Relaxed structures: Mg5LaY4

A uniaxial stress strained Mg5LaY4 along [100]. Positive strain is tensile. Indices refer to the conventional cell of the ordered crystal (P4/mmm). The atoms and the rest of the lattice relaxed, so that the only stress is the imposed one.

Mg5LaY4 (P4/mmm), -0.5% uniaxial strain along [100], relaxed in PBE (Quantum ESPRESSO):
{"group": "Pmmm", "cell": {"a": 3.798, "b": 3.827, "c": 19.36}, "sites": [["La", "1a", 0, 0, 0], ["Mg", "1h", 0.5, 0.5, 0.5], ["Mg", "2t", 0.5, 0.5, 0.1099], ["Mg", "2t", 0.5, 0.5, 0.3042], ["Y", "2q", 0, 0, 0.2067], ["Y", "2q", 0, 0, 0.4023]]}

Mg5LaY4 (P4/mmm), -1% uniaxial strain along [100], relaxed in PBE (Quantum ESPRESSO):
{"group": "Pmmm", "cell": {"a": 3.779, "b": 3.836, "c": 19.391}, "sites": [["La", "1a", 0, 0, 0], ["Mg", "1h", 0.5, 0.5, 0.5], ["Mg", "2t", 0.5, 0.5, 0.1099], ["Mg", "2t", 0.5, 0.5, 0.3043], ["Y", "2q", 0, 0, 0.2068], ["Y", "2q", 0, 0, 0.4024]]}

Mg5LaY4 (P4/mmm), -1.5% uniaxial strain along [100], relaxed in PBE (Quantum ESPRESSO):
{"group": "Pmmm", "cell": {"a": 3.76, "b": 3.846, "c": 19.421}, "sites": [["La", "1a", 0, 0, 0], ["Mg", "1h", 0.5, 0.5, 0.5], ["Mg", "2t", 0.5, 0.5, 0.11], ["Mg", "2t", 0.5, 0.5, 0.3044], ["Y", "2q", 0, 0, 0.2069], ["Y", "2q", 0, 0, 0.4024]]}

Mg5LaY4 (P4/mmm), -1.5% uniaxial strain along [100], other dimensions held, relaxed in PBE (Quantum ESPRESSO):
{"group": "Pmmm", "cell": {"a": 3.76, "b": 3.817, "c": 19.327}, "sites": [["La", "1a", 0, 0, 0], ["Mg", "1h", 0.5, 0.5, 0.5], ["Mg", "2t", 0.5, 0.5, 0.1099], ["Mg", "2t", 0.5, 0.5, 0.3043], ["Y", "2q", 0, 0, 0.2068], ["Y", "2q", 0, 0, 0.4024]]}
